Trigonal Pb5SSeTe3 from first principles

This crystal was modelled from Cd5SSeTe3 (R3m; itself made from Cd5STe4 by substitution) by replacing Cd by Pb.

VASP relaxed the cell in r2SCAN, with PBE PAW potentials (S, Se, Te, Pb_d), a 450 eV cutoff, Gaussian smearing of 0.02 eV. That geometry also served for the hybrid HSE06 (VASP). A copy was also relaxed with PBEsol (VASP).

Computing times, on virtual CPUs of a shared Intel Xeon server
Method | k-points | One run
r2SCAN (VASP) | 6×6×6 | 5.1 min on 6 CPUs
PBEsol (VASP) | 6×6×6 | 2.2 min on 6 CPUs
SCAN+rVV10 (VASP) | 6×6×6 | 11 min on 2 CPUs
SCAN (VASP) | 6×6×6 | 44 min on 2 CPUs
HSE06 (VASP) | 3×3×3 | 6 min on 16 CPUs
One run is the wall time to compute the 10-atom cell from scratch, at fixed geometry with those k-points, plus any analysis of its bands, orbitals and charges, which differs between methods.

The cell's proportions changed by 40% as it relaxed. A machine-learned potential finds that this structure, once disturbed, distorts and gains at least 111 meV per atom. Spin-orbit coupling is left out of the properties listed below, though the crystal holds Pb and Te. The formation energy's elemental references include the S8 molecule.

The crystal is trigonal (R3m). Its primitive cell in POSCAR format:
Pb5SSeTe3
1.0
-4.3194 0 0
2.1597 -3.7407 0
2.1597 1.2469 25.8277
S Se Pb Te
1 1 5 3
Direct
0.902 0.951 0.853
0.5005 0.7503 0.2508
0.9915 0.9957 0.9872
0.2038 0.6019 0.8057
0.3988 0.1994 0.5983
0.592 0.796 0.3879
0.7973 0.3987 0.196
0.1094 0.5547 0.6641
0.3025 0.1513 0.4538
0.7021 0.351 0.0532

Property | Method and value
Band gap (eV) | r2SCAN gives 0.84, HSE06 gives 1.10, PBEsol gives 0.40
Formation energy (eV/atom) | r2SCAN gives −0.378, PBEsol gives −0.208
Volume per atom (Å³) | r2SCAN gives 41.73, PBEsol gives 39.70
Harmonic-mean electron mass (m_e) | r2SCAN gives 0.389, PBEsol gives 0.348

In r2SCAN the gap is indirect; the valence edge is mainly Te p and Se p; the conduction edge is mainly Pb p.

At 0 K, the machine-learned potential MACE-MPA-0 finds a vibration that is very soft or unstable.